Crystal record: Sr3RhIn3Sn2 (P-62m)

The starting structure is a calculated one from the Alexandria database (agm002383521).

How was it computed?
r2SCAN: meta-GGA DFT (our DFT code), gave the structure
PBEsol: plane-wave DFT (our DFT code), relaxed for itself
SevenNet-l3i5: machine-learned potential, relaxed for itself
HISS: hybrid DFT (our DFT code), at the r2SCAN geometry

Computing times, on virtual CPUs of a shared AMD EPYC server
Method | k-points | One run
r2SCAN (our DFT code) | 5×5×7 | 63 s on 1 CPU
r2SCAN (VASP) | 5×5×7 | not given
PBEsol (our DFT code) | 5×5×7 | 41 s on 1 CPU
r2SCAN+SOC (our DFT code) | 5×5×7 | 73 s on 2 CPUs
TM (VASP) | 5×5×7 | not given
HSE06 (our DFT code) | 5×5×7 | 60 s on 8 CPUs
HISS (our DFT code) | 5×5×7 | 57 s on 8 CPUs
SevenNet-l3i5 | n/a | under 1 s on 1 CPU
One run is the wall time to compute the 9-atom cell from scratch, at fixed geometry with those k-points, plus any analysis of its bands, orbitals and charges, which differs between methods.

HISS tends to make a metal's bands too wide and its moments too large, so a GGA is often nearer to measurement. HISS is a doubly range-separated hybrid on PBE, with exact exchange only at middle range. The density of states is a broadened average over interpolated bands, and can be 20% or more from the value at the Fermi level itself.

Where are the atoms?
The crystal is hexagonal (P-62m). Its primitive cell in POSCAR format:
Sr3RhIn3Sn2
1.0
7.7774 0 0
-3.8887 6.7354 0
0 0 4.7503
Sr Rh In Sn
3 1 3 2
Direct
0 0.5997 0
0.5997 0 0
0.4003 0.4003 0
0 0 0
0 0.227 0.5
0.227 0 0.5
0.773 0.773 0.5
0.6667 0.3333 0.5
0.3333 0.6667 0.5

What is known of its stability?
At 0 K, PBEsol finds no imaginary vibration at the zone centre, though SevenNet-l3i5 finds it unstable, with imaginary vibration at the zone centre (down to 48i cm⁻¹).

What does the calculation predict?
Property | r2SCAN | PBEsol | SevenNet-l3i5 | HISS
Formation energy (eV/atom) | −0.606 | −0.539 | −0.531 | n/a
Volume per atom (Å³) | 27.65 | 26.69 | 28.41 | n/a
Bulk modulus (GPa) | n/a | 50 | 36 | n/a
Density of states at E_F (states/eV per atom) | 0.63 | 0.64 | n/a | 0.56
Highest phonon at Γ (cm⁻¹) | n/a | 152 | 114 | n/a

It has no band gap in r2SCAN. It has none in HSE06 or HISS either.